ReMnPt4Ga2 (R-3m)

The starting structure is that of Co2MnGa (Fm-3m), with half of the Mn replaced by Re and Co replaced by Pt in one ordered arrangement.

How was it computed?
The geometry is from PBEsol (VASP, 500 eV cutoff) under symmetry constraints. Single-point runs followed with r2SCAN (VASP). Values from the machine-learned potential PET-OMat-S follow a separate relaxation.

Computing times, on virtual CPUs of a shared server
Method | k-points | Work | Runs | Total CPU time
r2SCAN (VASP) | 10×10×10 | 2 cells of 8 atoms, fixed geometry | 14 | 3.5 h
PET-OMat-S | n/a | 2 cells of 8 atoms, relaxed, some with phonons and elastic constants | 33 | under 20 s
This crystal was computed as one of a series. A total includes any relaxation, mostly from another method's geometry, and further runs for band edges, spin states, other properties or references, whose cells and meshes can differ.

A machine-learned potential finds that this structure, once disturbed, distorts and gains at least 174 meV per atom. The density of states is a broadened average over interpolated bands, and can be 20% or more from the value at the Fermi level itself. The formation energy's elemental references include antiferromagnetic fcc Mn. The spins were started parallel, and another order may lie lower.

Where are the atoms?
The crystal is trigonal (R-3m). Its primitive cell in POSCAR format:
ReMnPt4Ga2
1.0
-2.1568 3.7357 0
2.1568 3.7357 0
-2.1568 -1.2452 -7.3084
Mn Ga Re Pt
1 2 1 4
Direct
0 0 0
0.244 0.512 0.268
0.756 0.488 0.732
0.5 0 0.5
0.6271 0.7458 0.1188
0.3729 0.2542 0.8812
0.1151 0.7697 0.6546
0.8849 0.2303 0.3454

What does the calculation predict?
Formation energy (eV/atom): PBEsol gives −0.127, PET-OMat-S gives −0.150
Spin moment per atom (μB): PBEsol gives 0.59, r2SCAN gives 0.79
Volume per atom (Å³): PBEsol gives 14.72, PET-OMat-S gives 15.43
Density of states at E_F (states/eV per atom): PBEsol gives 0.83, r2SCAN gives 0.46

It has no band gap in PBEsol, and the states at the Fermi level are mainly Re d and Pt d. In GPAW, PBEsol gives a spin moment per atom of 0.67 μB and a density of states at E_F of 0.74 states/eV per atom.

What is known of its stability?
At 0 K, PET-OMat-S finds it unstable against strain.